Relaxed structures: Cd4SnS4Se

One point defect at a time was put into Cd4SnS4Se: S vacancy (site 1 of 4); S vacancy (site 3 of 4); Cd vacancy (site 4 of 4). The perfect cell has 30 atoms. Its lattice was held, and the atoms relaxed.

Cd4SnS4Se (Cm), relaxed in PBEsol:
{"group": "Cm", "cell": {"a": 6.745, "b": 3.894, "c": 16.061, "beta": 98.05}, "sites": [["Cd", "2a", 0.0052, 0, 0.0155], ["Cd", "2a", 0.1961, 0, 0.5886], ["Cd", "2a", 0.2992, 0.5, 0.3976], ["Cd", "2a", 0.4023, 0, 0.2068], ["S", "2a", 0.1004, 0, 0.3013], ["S", "2a", 0.2026, 0.5, 0.1073], ["S", "2a", 0.3954, 0.5, 0.6861], ["S", "2a", 0.4982, 0, 0.495], ["Se", "2a", 0.3027, 0, 0.9082], ["Sn", "2a", 0.0978, 0.5, 0.7935]]}

Cd4SnS4Se (started in Cm), relaxed in r2SCAN:
{"group": "R3m", "cell": {"a": 3.937, "c": 48.283}, "sites": [["Cd", "3a", 0, 0, 0.0048], ["Cd", "3a", 0, 0, 0.1966], ["Cd", "3a", 0, 0, 0.4021], ["Cd", "3a", 0, 0, 0.7994], ["S", "3a", 0, 0, 0.1004], ["S", "3a", 0, 0, 0.4979], ["S", "3a", 0, 0, 0.7028], ["S", "3a", 0, 0, 0.8948], ["Se", "3a", 0, 0, 0.3033], ["Sn", "3a", 0, 0, 0.598]]}

A neutral S vacancy (site 1 of 4) in Cd4SnS4Se (Cm), 30-atom cell, relaxed in PBEsol:
29
Lattice="5.8411 -3.3723 0 -5.8411 -3.3723 0 1.947 -1.1241 -15.903" pbc="T T T"
Cd 0.016 -4.506 -15.79
Cd 3.826 -4.993 -15.31
Cd -3.498 -4.189 -15.31
S 5.545 -3.285 -14.291
S 1.723 -3.16 -14.291
Cd 2.166 -5.747 -12.888
Cd 4.011 -2.412 -12.52
Cd 0.2 -2.268 -12.52
S 0.34 -4.693 -11.255
S 4.098 -4.719 -11.236
S -3.599 -4.561 -11.236
Cd -0.031 -6.701 -9.555
Cd 1.894 -3.368 -9.555
Cd -1.988 -3.348 -9.502
S -0.019 -2.213 -8.139
S 3.854 -2.249 -8.139
S 1.925 -5.608 -8.032
Cd -3.968 -4.452 -6.474
Cd -0.054 -4.465 -6.493
Cd 3.818 -4.455 -6.474
S 1.834 -3.28 -5.061
S 5.705 -3.321 -5.061
S -1.988 -3.349 -5.047
Sn -0.078 -2.185 -3.255
Sn 3.8 -2.212 -3.255
Sn 1.924 -5.607 -3.202
Se -0.047 -4.469 -1.517
Se -4.01 -4.402 -1.401
Se 3.754 -4.443 -1.401

A neutral S vacancy (site 1 of 4) in Cd4SnS4Se (Cm), 30-atom cell, relaxed in r2SCAN:
29
Lattice="5.9049 -3.4092 0 -5.9049 -3.4092 0 1.9683 -1.1364 -16.0942" pbc="T T T"
Cd 0.03 -4.563 -16
Cd 3.876 -5.057 -15.481
Cd -3.524 -4.238 -15.481
S 5.594 -3.296 -14.471
S 1.715 -3.196 -14.471
Cd 2.198 -5.814 -13.042
Cd 4.103 -2.456 -12.641
Cd 0.242 -2.325 -12.641
S 0.381 -4.766 -11.369
S 4.173 -4.797 -11.395
S -3.601 -4.625 -11.395
Cd -0.031 -6.777 -9.648
Cd -2.017 -3.381 -9.609
Cd 1.916 -3.403 -9.648
S 3.899 -2.277 -8.266
S -0.015 -2.238 -8.266
S 1.957 -5.676 -8.128
Cd -0.066 -4.507 -6.557
Cd -4.031 -4.478 -6.532
Cd 3.831 -4.498 -6.532
S -2.009 -3.386 -5.12
S 1.824 -3.282 -5.147
S 5.723 -3.348 -5.147
Sn -0.077 -2.214 -3.307
Sn 3.847 -2.235 -3.307
Sn 1.938 -5.665 -3.182
Se -0.071 -4.505 -1.569
Se 3.759 -4.493 -1.419
Se -4.071 -4.418 -1.419

A neutral S vacancy (site 3 of 4) in Cd4SnS4Se (Cm), 30-atom cell, relaxed in PBEsol:
29
Lattice="5.8411 -3.3723 0 -5.8411 -3.3723 0 1.947 -1.1241 -15.903" pbc="T T T"
Cd -3.896 -4.491 -15.638
Cd -0.006 -4.498 -15.638
Cd 3.9 -4.5 -15.635
S 0 -6.739 -14.159
S -1.951 -3.375 -14.159
S 1.949 -3.373 -14.202
Cd 1.947 -5.62 -12.616
Cd 0.001 -2.249 -12.625
Cd 3.894 -2.248 -12.616
S 3.932 -4.518 -11.069
S 0.009 -4.449 -11.066
S 1.91 -1.156 -11.066
Cd 0 -6.696 -9.611
Cd -1.989 -3.396 -9.611
Cd 1.995 -3.4 -9.614
S 1.943 -5.613 -8.049
S 3.885 -2.248 -8.049
Cd -0.001 -4.573 -6.502
Cd -3.828 -4.458 -6.502
Cd 3.83 -4.46 -6.505
S 5.843 -3.468 -5.096
S -1.863 -3.326 -5.096
S 1.865 -3.325 -5.089
Sn 1.947 -5.62 -3.251
Sn 0 -2.248 -3.306
Sn 3.894 -2.248 -3.251
Se -3.862 -4.479 -1.449
Se 0.001 -4.533 -1.449
Se 3.859 -4.476 -1.447

A neutral S vacancy (site 3 of 4) in Cd4SnS4Se (Cm), 30-atom cell, relaxed in r2SCAN:
29
Lattice="5.9049 -3.4092 0 -5.9049 -3.4092 0 1.9683 -1.1364 -16.0942" pbc="T T T"
Cd -0.011 -4.551 -15.819
Cd 3.948 -4.552 -15.82
Cd -3.938 -4.533 -15.819
S 1.967 -3.408 -14.383
S -1.969 -3.408 -14.316
S 5.904 -3.41 -14.316
Cd 1.97 -5.682 -12.745
Cd -0.004 -2.271 -12.729
Cd 3.937 -2.274 -12.745
S 0.008 -4.537 -11.22
S 3.933 -4.543 -11.213
S 1.965 -1.147 -11.22
Cd 5.907 -3.475 -9.665
Cd -1.91 -3.379 -9.665
Cd 1.9 -3.37 -9.647
S -1.959 -5.685 -8.169
S 1.976 -5.689 -8.169
Cd 0.003 -4.593 -6.635
Cd -3.895 -4.525 -6.635
Cd 3.89 -4.519 -6.625
S 5.904 -3.513 -5.19
S -1.878 -3.357 -5.19
S 1.879 -3.358 -5.191
Sn -0.001 -2.272 -3.508
Sn -1.968 -5.681 -3.216
Sn 1.968 -5.683 -3.216
Se 0 -4.596 -1.45
Se -3.893 -4.52 -1.45
Se 3.893 -4.521 -1.458

A neutral Cd vacancy (site 4 of 4) in Cd4SnS4Se (Cm), 30-atom cell, relaxed in PBEsol:
29
Lattice="5.8411 -3.3723 0 -5.8411 -3.3723 0 1.947 -1.1241 -15.903" pbc="T T T"
Cd -3.894 -4.494 -15.652
Cd 0.001 -4.497 -15.684
Cd 3.892 -4.498 -15.652
S -0.007 -6.722 -14.247
S -1.919 -3.389 -14.246
S 1.924 -3.377 -14.247
Cd 1.953 -5.624 -12.574
Cd 3.888 -2.252 -12.572
Cd 0 -2.241 -12.572
S -3.894 -4.495 -11.196
S 3.893 -4.497 -11.196
S 0.001 -4.497 -11.044
Cd 0 -6.71 -9.478
Cd -1.918 -3.389 -9.479
Cd 1.917 -3.39 -9.478
S 2.062 -5.687 -8.062
S 3.777 -2.315 -8.062
S -0.001 -2.113 -8.062
Cd 3.893 -4.496 -6.608
Cd 1.946 -1.123 -6.608
S 5.844 -3.449 -4.857
S -2.016 -3.332 -4.861
S 2.015 -3.337 -4.857
Sn -1.946 -5.62 -3.329
Sn 1.947 -5.621 -3.329
Sn 0 -2.249 -3.329
Se 0.007 -4.5 -1.482
Se 3.894 -4.492 -1.547
Se 1.944 -1.126 -1.547

A neutral Cd vacancy (site 4 of 4) in Cd4SnS4Se (Cm), 30-atom cell, relaxed in r2SCAN:
29
Lattice="5.9049 -3.4092 0 -5.9049 -3.4092 0 1.9683 -1.1364 -16.0942" pbc="T T T"
Cd 0.005 -4.548 -15.875
Cd 3.935 -4.553 -15.846
Cd -3.931 -4.541 -15.846
S -0.006 -6.8 -14.429
S -1.935 -3.429 -14.414
S 1.95 -3.413 -14.429
Cd 1.976 -5.687 -12.721
Cd -0.003 -2.261 -12.725
Cd 3.925 -2.276 -12.725
S 3.933 -4.54 -11.336
S 1.962 -1.136 -11.336
S -0.003 -4.544 -11.183
Cd -0.005 -6.78 -9.586
Cd -1.935 -3.428 -9.59
Cd 1.932 -3.424 -9.586
S 2.083 -5.748 -8.177
S 3.81 -2.338 -8.151
S -0.007 -2.131 -8.151
Cd -3.942 -4.534 -6.698
Cd 3.924 -4.547 -6.698
S 5.937 -3.49 -4.89
S -2.07 -3.351 -4.898
S 2.054 -3.397 -4.89
Sn 1.971 -5.684 -3.365
Sn 0.004 -2.27 -3.37
Sn 3.936 -2.278 -3.37
Se -3.934 -4.544 -1.579
Se 3.937 -4.549 -1.579
Se 0.021 -4.558 -1.495
